Relaxed structures: In5Ga2AlN8

In In5Ga2AlN8, one N atom in 24 (site 2 of 8) was replaced by C, O or As. All runs used one cell of 48 atoms, in which the atoms and the lattice relaxed.

C substituting for N (site 2 of 8) in In5Ga2AlN8 (P3m1), 1 in 24, spin-polarized, relaxed in r2SCAN:
{"group": "P31m", "cell": {"a": 5.874, "c": 22.322}, "sites": [["Al", "1a", 0, 0, 0.7463], ["Al", "2b", "1/3", "2/3", 0.7461], ["C", "1a", 0, 0, 0.0945], ["Ga", "1a", 0, 0, 0.2571], ["Ga", "1a", 0, 0, 0.5028], ["Ga", "2b", "1/3", "2/3", 0.2577], ["Ga", "2b", "1/3", "2/3", 0.5027], ["In", "1a", 0, 0, 0.9983], ["In", "2b", "1/3", "2/3", 0.9993], ["In", "3c", 0, 0.3321, 0.134], ["In", "3c", 0, 0.333, 0.3793], ["In", "3c", 0, 0.3333, 0.6246], ["In", "3c", 0, 0.3341, 0.8656], ["N", "1a", 0, 0, 0.3434], ["N", "1a", 0, 0, 0.589], ["N", "1a", 0, 0, 0.8299], ["N", "2b", "1/3", "2/3", 0.0964], ["N", "2b", "1/3", "2/3", 0.344], ["N", "2b", "1/3", "2/3", 0.5889], ["N", "2b", "1/3", "2/3", 0.8294], ["N", "3c", 0, 0.3332, 0.4769], ["N", "3c", 0, 0.3332, 0.7226], ["N", "3c", 0, 0.3356, 0.9618], ["N", "3c", 0, 0.3356, 0.2317]]}

C substituting for N (site 2 of 8) in In5Ga2AlN8 (P3m1), 1 in 24, spin-polarized, relaxed in PBEsol:
{"group": "P31m", "cell": {"a": 5.863, "c": 22.292}, "sites": [["Al", "1a", 0, 0, 0.2538], ["Al", "2b", "1/3", "2/3", 0.2541], ["C", "1a", 0, 0, 0.9055], ["Ga", "1a", 0, 0, 0.4974], ["Ga", "1a", 0, 0, 0.7432], ["Ga", "2b", "1/3", "2/3", 0.4974], ["Ga", "2b", "1/3", "2/3", 0.7425], ["In", "1a", 0, 0, 0.0013], ["In", "2b", "1/3", "2/3", 0.0005], ["In", "3c", 0, 0.6659, 0.1341], ["In", "3c", 0, 0.6667, 0.3752], ["In", "3c", 0, 0.667, 0.6206], ["In", "3c", 0, 0.6682, 0.8661], ["N", "1a", 0, 0, 0.1699], ["N", "1a", 0, 0, 0.411], ["N", "1a", 0, 0, 0.6567], ["N", "2b", "1/3", "2/3", 0.1703], ["N", "2b", "1/3", "2/3", 0.411], ["N", "2b", "1/3", "2/3", 0.6561], ["N", "2b", "1/3", "2/3", 0.9037], ["N", "3c", 0, 0.6645, 0.7685], ["N", "3c", 0, 0.6647, 0.0381], ["N", "3c", 0, 0.6668, 0.2774], ["N", "3c", 0, 0.6668, 0.5232]]}

O substituting for N (site 2 of 8) in In5Ga2AlN8 (P3m1), 1 in 24, relaxed in r2SCAN:
{"group": "P31m", "cell": {"a": 5.882, "c": 22.313}, "sites": [["Al", "1a", 0, 0, 0.2536], ["Al", "2b", "1/3", "2/3", 0.2538], ["Ga", "1a", 0, 0, 0.4971], ["Ga", "1a", 0, 0, 0.7424], ["Ga", "2b", "1/3", "2/3", 0.497], ["Ga", "2b", "1/3", "2/3", 0.7424], ["In", "1a", 0, 0, 0.0047], ["In", "2b", "1/3", "2/3", 0.0014], ["In", "3c", 0, 0.6606, 0.866], ["In", "3c", 0, 0.6661, 0.1347], ["In", "3c", 0, 0.6667, 0.6204], ["In", "3c", 0, 0.6667, 0.3752], ["N", "1a", 0, 0, 0.1699], ["N", "1a", 0, 0, 0.4108], ["N", "1a", 0, 0, 0.6565], ["N", "2b", "1/3", "2/3", 0.1701], ["N", "2b", "1/3", "2/3", 0.4108], ["N", "2b", "1/3", "2/3", 0.6566], ["N", "2b", "1/3", "2/3", 0.9042], ["N", "3c", 0, 0.6653, 0.0374], ["N", "3c", 0, 0.6666, 0.523], ["N", "3c", 0, 0.6667, 0.277], ["N", "3c", 0, 0.668, 0.7691], ["O", "1a", 0, 0, 0.9045]]}

O substituting for N (site 2 of 8) in In5Ga2AlN8 (P3m1), 1 in 24, relaxed in PBEsol:
{"group": "P31m", "cell": {"a": 5.872, "c": 22.28}, "sites": [["Al", "1a", 0, 0, 0.2538], ["Al", "2b", "1/3", "2/3", 0.254], ["Ga", "1a", 0, 0, 0.4972], ["Ga", "1a", 0, 0, 0.7426], ["Ga", "2b", "1/3", "2/3", 0.4972], ["Ga", "2b", "1/3", "2/3", 0.7426], ["In", "1a", 0, 0, 0.0047], ["In", "2b", "1/3", "2/3", 0.0012], ["In", "3c", 0, 0.6605, 0.866], ["In", "3c", 0, 0.666, 0.1344], ["In", "3c", 0, 0.6667, 0.6204], ["In", "3c", 0, 0.6667, 0.3751], ["N", "1a", 0, 0, 0.1696], ["N", "1a", 0, 0, 0.4108], ["N", "1a", 0, 0, 0.6565], ["N", "2b", "1/3", "2/3", 0.1699], ["N", "2b", "1/3", "2/3", 0.4107], ["N", "2b", "1/3", "2/3", 0.6565], ["N", "2b", "1/3", "2/3", 0.9043], ["N", "3c", 0, 0.665, 0.0373], ["N", "3c", 0, 0.6666, 0.5231], ["N", "3c", 0, 0.6668, 0.277], ["N", "3c", 0, 0.6679, 0.7692], ["O", "1a", 0, 0, 0.9047]]}

As substituting for N (site 2 of 8) in In5Ga2AlN8 (P3m1), 1 in 24, relaxed in r2SCAN:
{"group": "P31m", "cell": {"a": 5.927, "c": 22.48}, "sites": [["Al", "1a", 0, 0, 0.2546], ["Al", "2b", "1/3", "2/3", 0.2563], ["As", "1a", 0, 0, 0.9088], ["Ga", "1a", 0, 0, 0.4961], ["Ga", "1a", 0, 0, 0.7413], ["Ga", "2b", "1/3", "2/3", 0.4963], ["Ga", "2b", "1/3", "2/3", 0.7372], ["In", "1a", 0, 0, 0.0205], ["In", "2b", "1/3", "2/3", 0.0011], ["In", "3c", 0, 0.6261, 0.8607], ["In", "3c", 0, 0.6601, 0.1382], ["In", "3c", 0, 0.6671, 0.3761], ["In", "3c", 0, 0.6689, 0.6184], ["N", "1a", 0, 0, 0.1708], ["N", "1a", 0, 0, 0.4106], ["N", "1a", 0, 0, 0.6551], ["N", "2b", "1/3", "2/3", 0.1739], ["N", "2b", "1/3", "2/3", 0.4106], ["N", "2b", "1/3", "2/3", 0.6519], ["N", "2b", "1/3", "2/3", 0.904], ["N", "3c", 0, 0.6525, 0.0422], ["N", "3c", 0, 0.6597, 0.7639], ["N", "3c", 0, 0.6673, 0.5216], ["N", "3c", 0, 0.6675, 0.2788]]}

As substituting for N (site 2 of 8) in In5Ga2AlN8 (P3m1), 1 in 24, relaxed in PBEsol:
{"group": "P31m", "cell": {"a": 5.915, "c": 22.454}, "sites": [["Al", "1a", 0, 0, 0.7453], ["Al", "2b", "1/3", "2/3", 0.7435], ["As", "1a", 0, 0, 0.0909], ["Ga", "1a", 0, 0, 0.2583], ["Ga", "1a", 0, 0, 0.5038], ["Ga", "2b", "1/3", "2/3", 0.2627], ["Ga", "2b", "1/3", "2/3", 0.5035], ["In", "1a", 0, 0, 0.9793], ["In", "2b", "1/3", "2/3", 0.9991], ["In", "3c", 0, 0.3309, 0.3816], ["In", "3c", 0, 0.3329, 0.624], ["In", "3c", 0, 0.3401, 0.8621], ["In", "3c", 0, 0.3739, 0.1394], ["N", "1a", 0, 0, 0.3447], ["N", "1a", 0, 0, 0.5894], ["N", "1a", 0, 0, 0.8295], ["N", "2b", "1/3", "2/3", 0.0959], ["N", "2b", "1/3", "2/3", 0.3481], ["N", "2b", "1/3", "2/3", 0.5894], ["N", "2b", "1/3", "2/3", 0.8263], ["N", "3c", 0, 0.3324, 0.7212], ["N", "3c", 0, 0.3327, 0.4784], ["N", "3c", 0, 0.3402, 0.236], ["N", "3c", 0, 0.3479, 0.9579]]}
